Relaxed structures: Fe2CoNi

Films of Fe2CoNi with (110) faces were cut to different thicknesses. Each has the bulk's composition, and bare surfaces. The in-plane lattice was held at the bulk's, and all atoms relaxed.

Fe2CoNi (P4/mmm), spin-polarized, relaxed in LDA (VASP):
{"group": "P4/mmm", "cell": {"a": 2.414, "c": 6.888}, "sites": [["Co", "1c", 0.5, 0.5, 0], ["Fe", "2g", 0, 0, 0.245], ["Ni", "1d", 0.5, 0.5, 0.5]]}

The (110) surface of Fe2CoNi (P4/mmm), 3.4 Å film, spin-polarized, relaxed in LDA (VASP):
8
Lattice="6.8885 0 0 0 3.4133 0 0 0 14.707" pbc="T T F"
Co 0 0 6.457
Fe 1.659 1.707 6.519
Fe 5.23 1.707 6.519
Ni 3.444 0 6.559
Ni 3.444 1.707 8.148
Fe 1.659 0 8.188
Fe 5.23 0 8.188
Co 0 1.707 8.25

The (110) surface of Fe2CoNi (P4/mmm), 5.1 Å film, spin-polarized, relaxed in LDA (VASP):
12
Lattice="6.8885 0 0 0 3.4133 0 0 0 16.4141" pbc="T T F"
Co 0 0 6.48
Ni 3.444 0 6.523
Fe 1.673 1.707 6.51
Fe 5.216 1.707 6.51
Fe 1.706 0 8.207
Fe 5.182 0 8.207
Co 0 1.707 8.207
Ni 3.444 1.707 8.207
Co 0 0 9.934
Ni 3.444 0 9.891
Fe 1.673 1.707 9.904
Fe 5.216 1.707 9.904

The (110) surface of Fe2CoNi (P4/mmm), 6.8 Å film, spin-polarized, relaxed in LDA (VASP):
16
Lattice="6.8885 0 0 0 3.4133 0 0 0 18.1211" pbc="T T F"
Co 0 0 6.464
Ni 3.444 0 6.524
Fe 1.661 1.707 6.507
Fe 5.228 1.707 6.507
Fe 1.706 0 8.199
Fe 5.183 0 8.199
Co 0 1.707 8.22
Ni 3.444 1.707 8.188
Co 0 0 9.901
Ni 3.444 0 9.933
Fe 1.706 1.707 9.922
Fe 5.183 1.707 9.922
Fe 1.661 0 11.614
Fe 5.228 0 11.614
Ni 3.444 1.707 11.597
Co 0 1.707 11.658
